Relaxed structures: MgZn7S6Se2

The amount of Sb in MgZn7S6Se2 was varied, by putting it in place of one S atom (site 6 of 6) in cells of 48 and 16 atoms. In each cell the atoms and the lattice relaxed.

MgZn7S6Se2 (P3m1), relaxed in PBEsol (VASP):
{"group": "P3m1", "cell": {"a": 3.861, "c": 25.284}, "sites": [["Mg", "1a", 0, 0, 0.8791], ["S", "1a", 0, 0, 0.3396], ["S", "1a", 0, 0, 0.976], ["S", "1b", "1/3", "2/3", 0.0973], ["S", "1b", "1/3", "2/3", 0.592], ["S", "1c", "2/3", "1/3", 0.2182], ["S", "1c", "2/3", "1/3", 0.8444], ["Se", "1a", 0, 0, 0.7173], ["Se", "1c", "2/3", "1/3", 0.4649], ["Zn", "1a", 0, 0, 0.2474], ["Zn", "1a", 0, 0, 0.6208], ["Zn", "1b", "1/3", "2/3", 0.0055], ["Zn", "1b", "1/3", "2/3", 0.5004], ["Zn", "1c", "2/3", "1/3", 0.1262], ["Zn", "1c", "2/3", "1/3", 0.3684], ["Zn", "1c", "2/3", "1/3", 0.753]]}

Sb substituting for S (site 6 of 6) in MgZn7S6Se2 (P3m1), 5.56% Sb, spin-polarized, relaxed in r2SCAN (VASP):
{"group": "P31m", "cell": {"a": 6.748, "c": 25.606}, "sites": [["Mg", "3c", 0, 0.6635, 0.8753], ["S", "1a", 0, 0, 0.5921], ["S", "2b", "1/3", "2/3", 0.0967], ["S", "2b", "1/3", "2/3", 0.5921], ["S", "3c", 0, 0.331, 0.842], ["S", "3c", 0, 0.3382, 0.2221], ["S", "3c", 0, 0.6592, 0.971], ["S", "3c", 0, 0.6678, 0.3424], ["Sb", "1a", 0, 0, 0.0947], ["Se", "3c", 0, 0.3335, 0.4665], ["Se", "3c", 0, 0.666, 0.7163], ["Zn", "1a", 0, 0, 0.5012], ["Zn", "1a", 0, 0, 0.996], ["Zn", "2b", "1/3", "2/3", 0.0029], ["Zn", "2b", "1/3", "2/3", 0.5013], ["Zn", "3c", 0, 0.3322, 0.7512], ["Zn", "3c", 0, 0.3342, 0.3709], ["Zn", "3c", 0, 0.3567, 0.1311], ["Zn", "3c", 0, 0.6666, 0.6206], ["Zn", "3c", 0, 0.6697, 0.251]]}

Sb substituting for S (site 6 of 6) in MgZn7S6Se2 (P3m1), 5.56% Sb, spin-polarized, relaxed in PBEsol (VASP):
{"group": "P31m", "cell": {"a": 6.713, "c": 25.509}, "sites": [["Mg", "3c", 0, 0.6634, 0.1244], ["S", "1a", 0, 0, 0.4081], ["S", "2b", "1/3", "2/3", 0.408], ["S", "2b", "1/3", "2/3", 0.9032], ["S", "3c", 0, 0.3308, 0.1585], ["S", "3c", 0, 0.338, 0.7777], ["S", "3c", 0, 0.6593, 0.0283], ["S", "3c", 0, 0.6678, 0.6576], ["Sb", "1a", 0, 0, 0.9049], ["Se", "3c", 0, 0.3336, 0.5337], ["Se", "3c", 0, 0.6662, 0.2842], ["Zn", "1a", 0, 0, 0.0037], ["Zn", "1a", 0, 0, 0.4988], ["Zn", "2b", "1/3", "2/3", 0.4987], ["Zn", "2b", "1/3", "2/3", 0.9967], ["Zn", "3c", 0, 0.3326, 0.249], ["Zn", "3c", 0, 0.334, 0.6293], ["Zn", "3c", 0, 0.3571, 0.8687], ["Zn", "3c", 0, 0.6667, 0.3798], ["Zn", "3c", 0, 0.6695, 0.7489]]}

Sb substituting for S (site 6 of 6) in MgZn7S6Se2 (P3m1), 16.7% Sb, relaxed in r2SCAN (VASP):
16
Lattice="3.8958 0 0 -1.9479 3.3738 0 0 0 26.2564" pbc="T T T"
Sb 0 2.249 2.418
Zn 1.948 1.125 3.756
S 1.948 1.125 6.059
Zn 0 0 6.804
S 0 0 9.142
Zn 1.948 1.125 9.877
Se 1.948 1.125 12.321
Zn 0 2.249 13.214
S 0 2.249 15.538
Zn 0 0 16.272
Se 0 0 18.72
Zn 1.948 1.125 19.621
S 1.948 1.125 21.942
Mg 0 0 22.8
S 0 0 25.246
Zn 0 2.249 26.023

Sb substituting for S (site 6 of 6) in MgZn7S6Se2 (P3m1), 16.7% Sb, relaxed in PBEsol (VASP):
16
Lattice="3.874 0 0 -1.937 3.355 0 0 0 26.1695" pbc="T T T"
Sb 0 2.237 2.409
Zn 1.937 1.118 3.757
S 1.937 1.118 6.048
Zn 0 0 6.787
S 0 0 9.114
Zn 1.937 1.118 9.842
Se 1.937 1.118 12.276
Zn 0 2.237 13.172
S 0 2.237 15.483
Zn 0 0 16.21
Se 0 0 18.645
Zn 1.937 1.118 19.546
S 1.937 1.118 21.853
Mg 0 0 22.73
S 0 0 25.178
Zn 0 2.237 25.943
